Relaxed structures: CoAgCu2

Films of CoAgCu2 with (11-20) faces were cut to different thicknesses. Each has the bulk's composition, and bare surfaces. The in-plane lattice was held at the bulk's, and all atoms relaxed.

CoAgCu2 (R3m), spin-polarized, relaxed in r2SCAN:
{"group": "R3m", "cell": {"a": 2.634, "c": 25.916}, "sites": [["Ag", "3a", 0, 0, 0.2506], ["Co", "3a", 0, 0, 0.4943], ["Cu", "3a", 0, 0, 0.0056], ["Cu", "3a", 0, 0, 0.7495]]}

The (11-20) surface of CoAgCu2 (R3m), 3.9 Å film, spin-polarized, relaxed in r2SCAN:
12
Lattice="8.7716 0.0105 0 -0.7965 4.4927 0 0 0 15.6135" pbc="T T F"
Ag 5.955 3.419 6.313
Cu 1.991 1.073 6.631
Cu -0.251 2.216 6.606
Co 4.264 0.054 6.751
Ag 6.444 1.2 7.807
Co 3.875 2.299 7.807
Cu 1.569 3.308 7.807
Cu -0.713 4.426 7.807
Co 4.264 0.054 8.863
Cu 1.991 1.073 8.983
Cu -0.251 2.216 9.008
Ag 5.955 3.419 9.3

The (11-20) surface of CoAgCu2 (R3m), 3.9 Å film, spin-polarized, relaxed in PBEsol:
12
Lattice="8.6228 -0.0066 0 -0.7918 4.4658 0 0 0 15.6135" pbc="T T F"
Ag 5.837 3.365 6.341
Cu 1.974 1.085 6.631
Cu -0.266 2.213 6.603
Co 4.196 0.035 6.757
Ag 6.329 1.162 7.807
Co 3.813 2.266 7.807
Cu 1.538 3.295 7.807
Cu -0.714 4.413 7.807
Co 4.196 0.035 8.856
Cu 1.974 1.085 8.983
Cu -0.266 2.213 9.01
Ag 5.837 3.365 9.273

The (11-20) surface of CoAgCu2 (R3m), 5.2 Å film, spin-polarized, relaxed in r2SCAN:
16
Lattice="8.7716 0.0105 0 -0.7965 4.4927 0 0 0 16.9203" pbc="T T F"
Ag 5.958 3.358 6.262
Cu 2.009 1.146 6.72
Cu -0.248 2.227 6.7
Co 4.24 0.006 6.804
Ag 6.425 1.129 7.679
Cu -0.702 4.451 7.729
Co 3.889 2.316 7.818
Cu 1.558 3.37 7.771
Co 4.287 0.069 9.102
Cu 1.956 1.124 9.149
Cu -0.304 2.204 9.192
Ag 6.027 3.376 9.241
Co 3.842 2.253 10.117
Cu 1.61 3.392 10.2
Cu -0.646 4.473 10.221
Ag 6.356 1.111 10.659

The (11-20) surface of CoAgCu2 (R3m), 5.2 Å film, spin-polarized, relaxed in PBEsol:
16
Lattice="8.6228 -0.0066 0 -0.7918 4.4658 0 0 0 16.9203" pbc="T T F"
Ag 5.835 3.376 6.285
Cu 1.981 1.093 6.702
Cu -0.258 2.212 6.667
Co 4.18 0.009 6.88
Ag 6.303 1.167 7.702
Cu -0.71 4.418 7.737
Co 3.83 2.276 7.785
Cu 1.54 3.293 7.785
Co 4.226 0.043 9.136
Cu 1.936 1.061 9.136
Cu -0.314 2.185 9.183
Ag 5.908 3.399 9.219
Co 3.784 2.242 10.04
Cu 1.585 3.325 10.218
Cu -0.654 4.445 10.254
Ag 6.23 1.143 10.636

The (11-20) surface of CoAgCu2 (R3m), 6.5 Å film, spin-polarized, relaxed in r2SCAN:
20
Lattice="8.7716 0.0105 0 -0.7965 4.4927 0 0 0 18.227" pbc="T T F"
Ag 5.951 3.377 6.197
Cu 2.011 1.134 6.72
Cu -0.231 2.254 6.675
Co 3.427 4.468 6.825
Ag 6.415 1.15 7.617
Cu -0.692 4.467 7.789
Co 3.893 2.281 7.89
Cu 1.564 3.351 7.854
Co 4.27 0.063 9.114
Cu 1.964 1.101 9.114
Cu -0.306 2.211 9.114
Ag 6.023 3.405 9.114
Co 3.893 2.281 10.337
Cu 1.564 3.351 10.373
Cu -0.692 4.467 10.438
Ag 6.415 1.15 10.611
Co 3.427 4.468 11.402
Cu 2.011 1.134 11.507
Cu -0.231 2.254 11.552
Ag 5.951 3.377 12.03

The (11-20) surface of CoAgCu2 (R3m), 6.5 Å film, spin-polarized, relaxed in PBEsol:
20
Lattice="8.6228 -0.0066 0 -0.7918 4.4658 0 0 0 18.227" pbc="T T F"
Ag 5.803 3.359 6.239
Cu -0.239 2.247 6.65
Cu 1.987 1.109 6.71
Co 3.381 4.456 6.881
Ag 6.311 1.161 7.644
Cu -0.699 4.44 7.786
Co 3.816 2.243 7.889
Cu 1.543 3.302 7.851
Co 4.219 0.019 9.114
Cu 1.954 1.062 9.114
Cu -0.303 2.198 9.114
Ag 5.89 3.394 9.114
Co 3.816 2.243 10.338
Cu 1.543 3.302 10.376
Cu -0.699 4.44 10.441
Ag 6.311 1.161 10.583
Co 3.381 4.456 11.346
Cu 1.987 1.109 11.517
Cu -0.239 2.247 11.577
Ag 5.803 3.359 11.988

The (11-20) surface of CoAgCu2 (R3m), 7.8 Å film, spin-polarized, relaxed in r2SCAN:
24
Lattice="8.7716 0.0105 0 -0.7965 4.4927 0 0 0 19.5338" pbc="T T F"
Ag 5.9 3.366 6.148
Cu -0.213 2.273 6.691
Cu 2.018 1.129 6.752
Co 3.446 4.465 6.879
Ag 6.439 1.157 7.552
Cu -0.688 4.478 7.787
Co 3.883 2.257 7.918
Cu 1.565 3.357 7.874
Ag 6.006 3.407 9.046
Co 4.266 0.046 9.179
Cu 1.968 1.101 9.168
Cu -0.296 2.213 9.157
Co 3.868 2.292 10.355
Cu 1.57 3.348 10.366
Cu -0.695 4.46 10.377
Ag 6.404 1.16 10.487
Co 4.281 0.011 11.616
Cu 1.964 1.111 11.66
Cu -0.289 2.231 11.747
Ag 6.041 3.403 11.982
Co 3.844 2.219 12.655
Cu 0.186 0.027 12.843
Cu 1.62 3.376 12.782
Ag 6.298 1.119 13.386

The (11-20) surface of CoAgCu2 (R3m), 7.8 Å film, spin-polarized, relaxed in PBEsol:
24
Lattice="8.6228 -0.0066 0 -0.7918 4.4658 0 0 0 19.5338" pbc="T T F"
Ag 5.816 3.387 6.203
Cu 1.996 1.081 6.739
Cu -0.211 2.257 6.663
Co 3.399 4.435 6.966
Ag 6.322 1.188 7.594
Cu -0.7 4.442 7.776
Co 3.815 2.222 7.887
Cu 1.543 3.291 7.89
Ag 5.862 3.413 9.053
Co 4.186 0.016 9.221
Cu 1.94 1.065 9.15
Cu -0.312 2.202 9.155
Co 3.79 2.249 10.312
Cu 1.544 3.298 10.383
Cu -0.707 4.435 10.379
Ag 6.258 1.18 10.481
Cu 1.939 1.058 11.644
Co 3.419 4.455 11.647
Cu -0.304 2.209 11.758
Ag 5.926 3.421 11.94
Co 3.795 2.202 12.568
Cu 1.6 3.314 12.795
Cu 0.185 0.024 12.871
Ag 6.212 1.154 13.331
